Computed properties of Sn4STe3 (R-3m)

This crystal was modelled from Pb4STe3 (R-3m; itself made from PbTe by substitution) by replacing Pb by Sn.

Method
r2SCAN: meta-GGA DFT (our DFT code), gave the structure
PBEsol: plane-wave DFT (our DFT code), relaxed for itself
PET-OMAD-S: machine-learned potential, relaxed for itself
SCAN: meta-GGA DFT (VASP), relaxed for itself

Computing times, on virtual CPUs of a shared AMD EPYC server
Method | k-points | One run
r2SCAN (our DFT code) | 6×6×6 | 47 s on 1 CPU
r2SCAN (VASP) | 6×6×6 | not given
PBEsol (our DFT code) | 6×6×6 | 38 s on 1 CPU
SCAN (VASP) | 6×6×6 | not given
MGGAC (VASP) | 6×6×6 | not given
HISS+SOC (our DFT code) | 3×3×3 | 3.1 min on 4 CPUs
PET-OMAD-S | n/a | under 1 s on 1 CPU
One run is the wall time to compute the 8-atom cell from scratch, at fixed geometry with those k-points, plus any analysis of its bands, orbitals and charges, which differs between methods.

The formation energy's elemental references include the S8 molecule.

Structure
The crystal is trigonal (R-3m). Its primitive cell in fractional coordinates:
a, b, c = 4.41, 4.41, 14.549 Å; α, β, γ = 98.72°, 90°, 120°
S 0 0 0
Te 0.2544 0.5088 0.7631
Te 0.5 0 0.5
Te 0.7456 0.4912 0.2369
Sn 0.8772 0.7543 0.6315
Sn 0.1228 0.2457 0.3685
Sn 0.3684 0.7368 0.1052
Sn 0.6316 0.2632 0.8948

Properties
Property | r2SCAN | PBEsol | PET-OMAD-S | SCAN
Formation energy (eV/atom) | −0.284 | −0.327 | −0.325 | −0.242
Volume per atom (Å³) | 30.15 | 28.97 | 28.94 | 29.79
Bulk modulus (GPa) | n/a | 50 | 47 | n/a
Shear modulus (GPa) | n/a | 30 | 23 | n/a
Debye temperature from elasticity (K) | n/a | 234 | 205 | n/a
Highest TO phonon at Γ (cm⁻¹) | n/a | 184 | 180 | n/a

It has no band gap in r2SCAN.

Stability
The polar vibrations of monochalcogenides of Ge, Sn or Pb are sensitive to the pseudopotential, the basis and, with a narrow gap or none, the k-mesh. Under one functional, two programs can differ on them by tens of cm⁻¹, and even on whether the cell is stable, so a difference between methods needn't come from the functional. At 0 K, PBEsol finds a vibration that is very soft or unstable.